Trigonal AuAlOSe from first principles

This crystal was modelled from CuAlOSe (R3m; itself made from MnO by substitution) by replacing Cu by Au.

We optimised the atoms and lattice with plane-wave PBE+D3(BJ) in Quantum ESPRESSO, keeping the symmetry.

Computing times, on virtual CPUs of a shared server
Method | k-points | One run
PBE+D3(BJ) (Quantum ESPRESSO) | 12×12×12 | 2.5 min on 2 CPUs
One run is the wall time to compute the 4-atom cell from scratch, at fixed geometry with those k-points, plus any analysis of its bands, orbitals and charges, which differs between methods.

An atom moved by 0.9 Å as the cell relaxed, so its bonds may not be those that it was built with. The density of states is a broadened average over interpolated bands, and can be 20% or more from the value at the Fermi level itself. The Fermi velocity is from interpolated bands, which at times puts it 10 to 20% too low.

Property | PBE+D3(BJ)
Formation energy (eV/atom) | −1.056
Volume per atom (Å³) | 16.64
Density of states at E_F (states/eV per atom) | 0.28
Mean Fermi velocity (10⁵ m/s) | 8.6

It has no band gap in PBE+D3(BJ).

Trigonal, R3m (No. 160, hexagonal axes), with a = 2.914 Å, c = 27.158 Å
O 3a (0, 0, 0.2111)
Al 3a (0, 0, 0.5201)
Au 3a (0, 0, 0.9921)
Se 3a (0, 0, 0.7767)